Relaxed structures: CaAl2O4

In CaAl2O4, one Al atom in 8 (site 1 of 2) was replaced by P or Fe. All runs used one cell of 28 atoms, in which the atoms and the lattice relaxed.

P substituting for Al (site 1 of 2) in CaAl2O4 (P21/m), 1 in 8, relaxed in HSE06:
28
Lattice="-5.6444 3.8194 -0.0542 5.6831 3.8768 0.0395 1.323 -3.8278 -6.9073" pbc="T T T"
O -0.813 -0.918 -6.564
O 2.06 -1.043 -6.37
O 4.91 -0.986 -6.375
O 1.94 2.922 -6.301
Al -3.629 0.884 -6.148
Al 2.118 1.067 -6.147
Al 4.85 0.871 -6.019
Al -0.73 1.049 -5.995
O -2.236 0.939 -4.844
O 0.685 0.94 -4.829
O 3.417 1.003 -4.771
O 6.292 1.017 -4.808
Ca 1.893 -0.931 -3.959
Ca 2.073 2.874 -3.912
Ca -0.811 0.922 -2.975
Ca -0.751 4.885 -3.025
O 0.259 -0.929 -2.422
O 0.71 2.828 -2.067
O 3.485 2.859 -2.062
O -1.945 3.063 -2.078
P -3.2 3.102 -0.973
Al -0.553 2.886 -0.762
Al 2.166 2.901 -0.844
Al 4.995 2.893 -0.8
O -0.709 0.949 -0.532
O -3.404 4.745 -0.52
O -0.61 4.79 -0.507
O 2.186 4.653 -0.385

P substituting for Al (site 1 of 2) in CaAl2O4 (P21/m), 1 in 8, relaxed in PBEsol:
28
Lattice="-5.6472 3.8101 -0.0476 5.6736 3.8491 0.035 1.3351 -3.8135 -6.9052" pbc="T T T"
O -0.809 -0.926 -6.536
O 2.063 -1.006 -6.361
O 4.917 -0.975 -6.374
O 1.956 2.897 -6.297
Al -3.607 0.897 -6.139
Al 2.114 1.028 -6.136
Al 4.862 0.882 -6.005
Al -0.737 1.035 -5.991
O -2.233 0.943 -4.816
O 0.689 0.931 -4.815
O 3.421 0.986 -4.757
O 6.308 1.008 -4.793
Ca 1.917 -0.934 -3.947
Ca 2.077 2.859 -3.914
Ca -0.795 0.92 -2.983
Ca -0.753 4.849 -3.02
O 0.287 -0.929 -2.422
O 0.701 2.826 -2.086
O 3.493 2.847 -2.085
O -1.969 3.003 -2.094
P -3.258 3.03 -0.968
Al 2.164 2.881 -0.861
Al -0.576 2.871 -0.774
Al 4.986 2.874 -0.805
O -0.698 0.951 -0.534
O -3.429 4.753 -0.503
O -0.632 4.769 -0.52
O 2.186 4.658 -0.405

P substituting for Al (site 1 of 2) in CaAl2O4 (P21/m), 1 in 8, relaxed in r2SCAN:
28
Lattice="-5.6566 3.8076 -0.0491 5.6945 3.8635 0.0352 1.332 -3.8163 -6.9161" pbc="T T T"
O -0.809 -0.919 -6.565
O 2.068 -1.029 -6.375
O 4.928 -0.979 -6.384
O 1.952 2.909 -6.311
Al -3.629 0.884 -6.15
Al 2.126 1.051 -6.154
Al 4.866 0.877 -6.026
Al -0.729 1.042 -5.996
O -2.237 0.936 -4.844
O 0.692 0.936 -4.832
O 3.43 0.997 -4.777
O 6.315 1.015 -4.817
Ca 1.908 -0.931 -3.95
Ca 2.083 2.864 -3.917
Ca -0.807 0.925 -2.983
Ca -0.746 4.86 -3.031
O 0.261 -0.928 -2.425
O 0.71 2.821 -2.072
O 3.494 2.849 -2.068
O -1.948 3.041 -2.085
P -3.217 3.083 -0.981
Al 2.171 2.889 -0.853
Al -0.558 2.875 -0.765
Al 5.002 2.883 -0.805
O -0.708 0.948 -0.533
O -3.417 4.742 -0.512
O -0.616 4.774 -0.51
O 2.19 4.643 -0.39

Fe substituting for Al (site 1 of 2) in CaAl2O4 (P21/m), 1 in 8, spin-polarized, relaxed in HSE06:
28
Lattice="-5.5901 3.7853 0.0121 5.5901 3.7853 -0.0121 1.3972 -3.7853 -6.9372" pbc="T T T"
O -0.646 -0.946 -6.412
O 2.093 -0.946 -6.407
O 4.89 -0.946 -6.432
O 2.04 2.839 -6.398
Al 2.106 0.96 -6.154
Al -3.484 0.933 -6.142
Al -0.714 0.943 -6.033
Al 4.876 0.95 -6.045
O -2.145 0.931 -4.805
O 0.739 0.948 -4.832
O 3.445 0.962 -4.817
O 0.739 4.73 -4.832
Ca 2.087 -0.946 -4.019
Ca 2.086 2.839 -3.958
Ca -0.695 0.942 -2.972
Ca -0.695 4.736 -2.972
O 0.58 -0.946 -2.174
O -1.971 2.839 -2.193
O 0.678 2.839 -2.08
O 3.519 2.839 -2.111
Fe -3.47 2.839 -0.96
Al 2.116 2.839 -0.872
Al -0.686 2.839 -0.768
Al 4.849 2.839 -0.78
O -0.695 0.946 -0.515
O -0.695 4.732 -0.515
O 2.102 4.693 -0.466
O -3.488 4.77 -0.454

Fe substituting for Al (site 1 of 2) in CaAl2O4 (P21/m), 1 in 8, spin-polarized, relaxed in PBEsol:
28
Lattice="-5.5982 3.7841 0.0118 5.5982 3.7841 -0.0118 1.3988 -3.7841 -6.9232" pbc="T T T"
O -0.646 -0.946 -6.385
O 2.099 -0.946 -6.388
O 4.893 -0.946 -6.412
O 2.037 2.838 -6.369
Al -3.487 0.926 -6.124
Al 2.111 0.966 -6.136
Al -0.718 0.936 -6.012
Al 4.88 0.956 -6.024
O -2.151 0.931 -4.777
O 0.742 0.945 -4.805
O 3.447 0.961 -4.789
O 0.742 4.732 -4.805
Ca 2.089 -0.946 -4.008
Ca 2.087 2.838 -3.943
Ca -0.696 0.941 -2.972
Ca -0.696 4.735 -2.972
O 0.58 -0.946 -2.184
O -1.971 2.838 -2.207
O 0.675 2.838 -2.091
O 3.529 2.838 -2.122
Fe -3.472 2.838 -0.996
Al 2.119 2.838 -0.879
Al -0.69 2.838 -0.768
Al 4.858 2.838 -0.778
O -0.697 0.946 -0.523
O -0.697 4.73 -0.523
O 2.107 4.697 -0.471
O -3.491 4.763 -0.459

Fe substituting for Al (site 1 of 2) in CaAl2O4 (P21/m), 1 in 8, spin-polarized, relaxed in r2SCAN:
28
Lattice="-5.6017 3.7798 0.0122 5.6017 3.7798 -0.0122 1.4002 -3.7798 -6.9428" pbc="T T T"
O -0.645 -0.945 -6.412
O 2.097 -0.945 -6.411
O 4.9 -0.945 -6.436
O 2.041 2.835 -6.399
Al 2.111 0.961 -6.158
Al -3.49 0.929 -6.146
Al -0.717 0.939 -6.034
Al 4.885 0.951 -6.046
O -2.15 0.929 -4.807
O 0.741 0.945 -4.834
O 3.451 0.96 -4.819
O 0.741 4.724 -4.834
Ca 2.091 -0.945 -4.017
Ca 2.089 2.835 -3.956
Ca -0.696 0.941 -2.98
Ca -0.696 4.729 -2.98
O 0.578 -0.945 -2.18
O -1.971 2.835 -2.199
O 0.679 2.835 -2.083
O 3.527 2.835 -2.113
Fe -3.476 2.835 -0.976
Al 2.121 2.835 -0.877
Al -0.688 2.835 -0.768
Al 4.86 2.835 -0.779
O -0.696 0.945 -0.518
O -0.696 4.725 -0.518
O 2.107 4.686 -0.466
O -3.495 4.764 -0.454
